Relaxed structures: InAlS3

In a sheet of InAlS3, one S atom in 24 (site 1 of 3) was replaced by P, Cl or Se. All runs used one cell of 40 atoms, in which the atoms and the in-plane lattice relaxed.

A sheet of InAlS3, relaxed in r2SCAN:
40
Lattice="-6.1678 7.5321 0 -6.1678 -7.5321 0 0 0 20.2273" pbc="T T F"
S -7.4 -3.766 6.542
S -7.4 0 6.542
S -1.232 0 6.542
S -7.4 3.766 6.542
S -10.491 -1.883 7.314
S -4.324 -1.883 7.314
S -10.491 1.883 7.314
S -4.324 1.883 7.314
Al -6.541 -5.649 7.501
Al -6.541 -1.883 7.501
Al -6.541 1.883 7.501
Al -6.541 5.649 7.501
In -3.083 -3.766 8.489
In -9.251 0 8.489
In -3.083 0 8.489
In -3.083 3.766 8.489
S -7.65 -5.649 9.517
S -7.65 -1.883 9.517
S -7.65 1.883 9.517
S -7.65 5.649 9.517
S -4.566 -3.766 10.711
S -10.733 0 10.711
S -4.566 0 10.711
S -4.566 3.766 10.711
In -6.167 -5.649 11.738
In -6.167 -1.883 11.738
In -6.167 1.883 11.738
In -6.167 5.649 11.738
Al -3.457 -3.766 12.726
Al -9.625 0 12.726
Al -3.457 0 12.726
Al -3.457 3.766 12.726
S -7.407 -3.766 12.914
S -7.407 0 12.914
S -1.24 0 12.914
S -7.407 3.766 12.914
S -10.484 -1.883 13.685
S -4.316 -1.883 13.685
S -10.484 1.883 13.685
S -4.316 1.883 13.685

A sheet of InAlS3, relaxed in PBEsol:
40
Lattice="-6.1366 7.4925 0 -6.1366 -7.4925 0 0 0 20.2273" pbc="T T F"
S -7.366 -3.746 6.555
S -7.366 0 6.555
S -1.229 0 6.555
S -7.366 3.746 6.555
S -10.423 -1.873 7.291
S -4.287 -1.873 7.291
S -10.423 1.873 7.291
S -4.287 1.873 7.291
Al -6.503 -5.619 7.538
Al -6.503 -1.873 7.538
Al -6.503 1.873 7.538
Al -6.503 5.619 7.538
In -3.068 -3.746 8.488
In -9.205 0 8.488
In -3.068 0 8.488
In -3.068 3.746 8.488
S -7.628 -5.619 9.544
S -7.628 -1.873 9.544
S -7.628 1.873 9.544
S -7.628 5.619 9.544
S -4.559 -3.746 10.683
S -10.696 0 10.683
S -4.559 0 10.683
S -4.559 3.746 10.683
In -6.136 -5.619 11.74
In -6.136 -1.873 11.74
In -6.136 1.873 11.74
In -6.136 5.619 11.74
Al -3.435 -3.746 12.689
Al -9.572 0 12.689
Al -3.435 0 12.689
Al -3.435 3.746 12.689
S -7.355 -3.746 12.937
S -7.355 0 12.937
S -1.218 0 12.937
S -7.355 3.746 12.937
S -10.434 -1.873 13.673
S -4.297 -1.873 13.673
S -10.434 1.873 13.673
S -4.297 1.873 13.673

P substituting for S (site 1 of 3) in a sheet of InAlS3, 1 in 24, spin-polarized, relaxed in r2SCAN:
40
Lattice="-6.201 7.5481 0 -6.201 -7.5481 0 0 0 20.2273" pbc="T T F"
S -7.428 -3.779 6.532
S -7.43 0 6.536
S -7.428 3.779 6.532
S -1.241 0 6.559
S -10.553 -1.879 7.326
S -4.352 -1.887 7.329
S -10.553 1.879 7.326
S -4.352 1.887 7.329
Al -6.572 -5.66 7.504
Al -6.577 -1.889 7.495
Al -6.577 1.889 7.495
Al -6.572 5.66 7.504
In -9.292 -3.771 8.466
In -9.284 0 8.49
In -3.094 0 8.504
In -9.292 3.771 8.466
S -7.687 -5.645 9.513
S -7.702 -1.897 9.501
S -7.702 1.897 9.501
S -7.687 5.645 9.513
S -4.581 -3.795 10.731
S -10.846 0 10.716
S -4.519 0 10.7
S -4.581 3.795 10.731
In -6.236 -5.661 11.74
In -6.236 5.661 11.74
In -6.131 -1.946 11.75
In -6.131 1.946 11.75
P -7.492 0 12.605
Al -3.455 0 12.723
Al -3.468 -3.784 12.752
Al -9.807 0 12.761
Al -3.468 3.784 12.752
S -7.452 -3.795 12.938
S -1.24 0 12.94
S -7.452 3.795 12.938
S -10.578 -1.906 13.725
S -4.307 -1.884 13.705
S -10.578 1.906 13.725
S -4.307 1.884 13.705

P substituting for S (site 1 of 3) in a sheet of InAlS3, 1 in 24, spin-polarized, relaxed in PBEsol:
40
Lattice="-6.1717 7.5102 0 -6.1717 -7.5102 0 0 0 20.2273" pbc="T T F"
S -7.395 -3.76 6.548
S -7.395 3.76 6.548
S -7.403 0 6.555
S -1.239 0 6.577
S -10.489 -1.867 7.303
S -4.32 -1.875 7.309
S -10.489 1.867 7.303
S -4.32 1.875 7.309
Al -6.536 -5.631 7.545
Al -6.544 -1.878 7.537
Al -6.544 1.878 7.537
Al -6.536 5.631 7.545
In -9.252 -3.752 8.463
In -9.244 0 8.499
In -3.079 0 8.507
In -9.252 3.752 8.463
S -7.67 -5.613 9.543
S -7.686 -1.89 9.535
S -7.686 1.89 9.535
S -7.67 5.613 9.543
S -4.571 -3.783 10.702
S -10.827 0 10.678
S -4.513 0 10.675
S -4.571 3.783 10.702
In -6.21 -5.633 11.745
In -6.094 -1.944 11.749
In -6.094 1.944 11.749
In -6.21 5.633 11.745
P -7.444 0 12.581
Al -3.441 -3.769 12.714
Al -9.758 0 12.707
Al -3.432 0 12.689
Al -3.441 3.769 12.714
S -7.397 -3.774 12.967
S -1.218 0 12.967
S -7.397 3.774 12.967
S -10.528 -1.894 13.707
S -4.282 -1.878 13.692
S -10.528 1.894 13.707
S -4.282 1.878 13.692

Cl substituting for S (site 1 of 3) in a sheet of InAlS3, 1 in 24, relaxed in r2SCAN:
40
Lattice="-6.2211 7.5583 0 -6.2211 -7.5583 0 0 0 20.2273" pbc="T T F"
S -7.45 0 6.539
S -7.442 -3.778 6.561
S -1.21 0 6.562
S -7.442 3.778 6.561
S -10.588 -1.891 7.313
S -4.376 -1.895 7.318
S -10.588 1.891 7.313
S -4.376 1.895 7.318
Al -6.583 -5.668 7.529
Al -6.594 -1.876 7.515
Al -6.594 1.876 7.515
Al -6.583 5.668 7.529
In -9.307 -3.783 8.45
In -9.307 3.783 8.45
In -9.345 0 8.469
In -3.093 0 8.458
S -7.702 -5.659 9.538
S -7.719 -1.87 9.535
S -7.719 1.87 9.535
S -7.702 5.659 9.538
S -4.516 -3.899 10.702
S -4.634 0 10.672
S -4.516 3.899 10.702
S -10.85 0 10.752
In -6.081 -2.023 11.576
In -6.081 2.023 11.576
In -6.269 -5.674 11.761
In -6.269 5.674 11.761
Al -3.465 -3.816 12.74
Al -3.508 0 12.7
Al -3.465 3.816 12.74
Al -9.866 0 12.806
S -7.467 -3.724 12.922
Cl -7.666 0 12.945
S -1.294 0 12.944
S -7.467 3.724 12.922
S -4.361 -1.895 13.64
S -4.361 1.895 13.64
S -10.617 -1.909 13.75
S -10.617 1.909 13.75

Cl substituting for S (site 1 of 3) in a sheet of InAlS3, 1 in 24, relaxed in PBEsol:
40
Lattice="-6.1898 7.5164 0 -6.1898 -7.5164 0 0 0 20.2273" pbc="T T F"
S -7.402 -3.758 6.576
S -7.424 0 6.558
S -1.2 0 6.576
S -7.402 3.758 6.576
S -10.518 -1.881 7.295
S -4.343 -1.882 7.293
S -10.518 1.881 7.295
S -4.343 1.882 7.293
Al -6.542 -5.637 7.572
Al -6.559 -1.864 7.556
Al -6.559 1.864 7.556
Al -6.542 5.637 7.572
In -9.26 -3.768 8.448
In -3.076 0 8.45
In -9.26 3.768 8.448
In -9.301 0 8.478
S -7.682 -5.632 9.569
S -7.7 -1.862 9.566
S -7.7 1.862 9.566
S -7.682 5.632 9.569
S -4.624 0 10.638
S -4.507 -3.889 10.673
S -10.814 0 10.722
S -4.507 3.889 10.673
In -6.047 -2.015 11.572
In -6.047 2.015 11.572
In -6.241 -5.642 11.77
In -6.241 5.642 11.77
Al -3.442 -3.798 12.703
Al -3.484 0 12.656
Al -3.442 3.798 12.703
Al -9.812 0 12.768
S -7.414 -3.696 12.945
Cl -7.61 0 12.936
S -7.414 3.696 12.945
S -1.275 0 12.974
S -4.344 -1.885 13.621
S -4.344 1.885 13.621
S -10.568 -1.899 13.738
S -10.568 1.899 13.738

Se substituting for S (site 1 of 3) in a sheet of InAlS3, 1 in 24, relaxed in r2SCAN:
40
Lattice="-6.1866 7.5451 0 -6.1866 -7.5451 0 0 0 20.2273" pbc="T T F"
S -7.417 -3.771 6.545
S -7.419 0 6.547
S -1.231 0 6.543
S -7.417 3.771 6.545
S -10.523 -1.883 7.318
S -4.339 -1.887 7.312
S -10.523 1.883 7.318
S -4.339 1.887 7.312
Al -6.557 -5.659 7.5
Al -6.558 -1.885 7.505
Al -6.558 1.885 7.505
Al -6.557 5.659 7.5
In -9.277 -3.772 8.481
In -9.274 0 8.491
In -3.093 0 8.482
In -9.277 3.772 8.481
S -7.677 -5.658 9.509
S -7.673 -1.885 9.517
S -7.673 1.885 9.517
S -7.677 5.658 9.509
S -4.579 -3.779 10.701
S -10.777 0 10.706
S -4.571 0 10.698
S -4.579 3.779 10.701
In -6.202 -5.655 11.727
In -6.166 -1.898 11.728
In -6.166 1.898 11.728
In -6.202 5.655 11.727
Al -3.465 -3.78 12.715
Al -9.72 0 12.741
Al -3.459 0 12.713
Al -3.465 3.78 12.715
S -7.434 -3.772 12.898
S -1.242 0 12.901
S -7.434 3.772 12.898
Se -7.396 0 13.098
S -10.554 -1.902 13.683
S -4.299 -1.892 13.675
S -10.554 1.902 13.683
S -4.299 1.892 13.675

Se substituting for S (site 1 of 3) in a sheet of InAlS3, 1 in 24, relaxed in PBEsol:
40
Lattice="-6.1549 7.5051 0 -6.1549 -7.5051 0 0 0 20.2273" pbc="T T F"
S -7.381 -3.751 6.557
S -7.384 0 6.56
S -1.227 0 6.555
S -7.381 3.751 6.557
S -10.454 -1.872 7.296
S -4.302 -1.877 7.289
S -10.454 1.872 7.296
S -4.302 1.877 7.289
Al -6.519 -5.629 7.536
Al -6.52 -1.875 7.541
Al -6.52 1.875 7.541
Al -6.519 5.629 7.536
In -9.23 -3.753 8.479
In -9.226 0 8.492
In -3.077 0 8.479
In -9.23 3.753 8.479
S -7.654 -5.628 9.535
S -7.65 -1.876 9.545
S -7.65 1.876 9.545
S -7.654 5.628 9.535
S -4.572 -3.761 10.674
S -10.74 0 10.68
S -4.566 0 10.67
S -4.572 3.761 10.674
In -6.171 -5.626 11.728
In -6.134 -1.888 11.729
In -6.134 1.888 11.729
In -6.171 5.626 11.728
Al -3.443 -3.761 12.679
Al -9.664 0 12.706
Al -3.438 0 12.676
Al -3.443 3.761 12.679
S -7.38 -3.752 12.921
S -1.221 0 12.924
S -7.38 3.752 12.921
Se -7.343 0 13.119
S -10.503 -1.892 13.672
S -4.28 -1.882 13.662
S -10.503 1.892 13.672
S -4.28 1.882 13.662
